Relaxed structures: PdNi2Al

In PdNi2Al, every Al atom was replaced by Zn, Cd, In or Sn. Each began in the structure of PdNi2Al, and the atoms and the lattice relaxed within its symmetry.

PdNi2Zn (P4/mmm), spin-polarized, relaxed in PBEsol (VASP):
{"group": "P4/mmm", "cell": {"a": 3.603, "c": 3.726}, "sites": [["Ni", "2e", 0, 0.5, 0.5], ["Pd", "1a", 0, 0, 0], ["Zn", "1c", 0.5, 0.5, 0]]}

PdNi2Cd (P4/mmm), spin-polarized, relaxed in r2SCAN (VASP):
{"group": "P4/mmm", "cell": {"a": 3.831, "c": 3.775}, "sites": [["Cd", "1c", 0.5, 0.5, 0], ["Ni", "2e", 0, 0.5, 0.5], ["Pd", "1a", 0, 0, 0]]}

PdNi2In (P4/mmm), spin-polarized, relaxed in PBEsol (VASP):
{"group": "P4/mmm", "cell": {"a": 3.828, "c": 3.717}, "sites": [["In", "1c", 0.5, 0.5, 0], ["Ni", "2e", 0, 0.5, 0.5], ["Pd", "1a", 0, 0, 0]]}

PdNi2Sn (P4/mmm), relaxed in PBEsol (VASP):
{"group": "P4/mmm", "cell": {"a": 3.834, "c": 3.695}, "sites": [["Ni", "2e", 0, 0.5, 0.5], ["Pd", "1a", 0, 0, 0], ["Sn", "1c", 0.5, 0.5, 0]]}

PdNi2Zn (P4/mmm), held on the lattice of PdNi2Al, spin-polarized, relaxed in PBEsol (VASP):
{"group": "P4/mmm", "cell": {"a": 3.614, "c": 3.697}, "sites": [["Ni", "2e", 0, 0.5, 0.5], ["Pd", "1a", 0, 0, 0], ["Zn", "1c", 0.5, 0.5, 0]]}

PdNi2Zn (P4/mmm), held on the lattice of PdNi2Al, spin-polarized, relaxed in r2SCAN (VASP):
{"group": "P4/mmm", "cell": {"a": 3.623, "c": 3.722}, "sites": [["Ni", "2e", 0, 0.5, 0.5], ["Pd", "1a", 0, 0, 0], ["Zn", "1c", 0.5, 0.5, 0]]}
